Crystal record: AuSbS2 (Pm)

AuSbS2 was built from AuPS2 (Pm) by replacing P by Sb.

Structure relaxed by HSE06+D3 in the program VASP. Also run on that structure: the hybrid PBE0 (PySCF). Relaxed separately: r2SCAN+D3(BJ) (VASP) and r2SCAN+D4 (VASP).

Computing times, on virtual CPUs of a shared Intel Xeon server
Method | k-points | One run
HSE06+D3 (VASP) | 3×4×3 | not given
r2SCAN+D3(BJ) (VASP) | 6×9×6 | not given
r2SCAN+D4 (VASP) | 6×9×6 | not given
PBE0 (PySCF) | 3×5×3 | 24 min on 1 CPU
One run is the wall time to compute the 4-atom cell from scratch, at fixed geometry with those k-points, plus any analysis of its bands, orbitals and charges, which differs between methods. Semilocal runs correct the energies, forces and stresses of HSE06+D3 (VASP) for a coarse k-mesh, and a single run's time leaves them out.

A machine-learned potential finds that this structure, once disturbed, distorts and gains at least 6 meV per atom. The PBE0 k-mesh misses a band edge, which was reached by a step of 0.27 eV along the r2SCAN+D3(BJ) bands. Spin-orbit coupling is left out of the properties listed below, though the crystal holds Sb. The formation energy's elemental references include the S8 molecule. HSE06+D3 (VASP): In tests on layered crystals, this functional mostly had a layer's own lattice within 1%, but put the layers 2 to 3% too far apart. PBE0 is a global hybrid on PBE. PBE0 typically makes a semiconductor's gap 0.5 eV too wide. The HSE06+D3 k-mesh is coarse, which can put its gap about 0.05 eV off.

The crystal is monoclinic (Pm). Its primitive cell in fractional coordinates:
a, b, c = 5.952, 3.615, 5.539 Å; α, β, γ = 90°, 110.53°, 90°
Sb 0.6674 0 0.1369
S 0.3071 0 0.7904
S 0.64 0.5 0.419
Au 0.0246 0 0.9882

At 0 K, HSE06+D3 finds no imaginary vibration at the zone centre.

Property | HSE06+D3 | r2SCAN+D3(BJ) | r2SCAN+D4 | PBE0
Band gap (eV) | 1.47 | 0.73 | 0.73 | 1.99
Formation energy (eV/atom) | n/a | −0.078 | −0.082 | n/a
Volume per atom (Å³) | 27.91 | 26.12 | 26.48 | n/a
Harmonic-mean electron mass (m_e) | n/a | 0.283 | 0.287 | n/a
Highest TO phonon at Γ (cm⁻¹) | 397 | 380 | n/a | n/a

In HSE06+D3 the gap is indirect. BEEF-vdW in the program VASP disagrees on the volume per atom, giving 30.85 Å³. The machine-learned potential SevenNet-l3i5+D3(BJ) has no result, as it relaxes the crystal to another structure.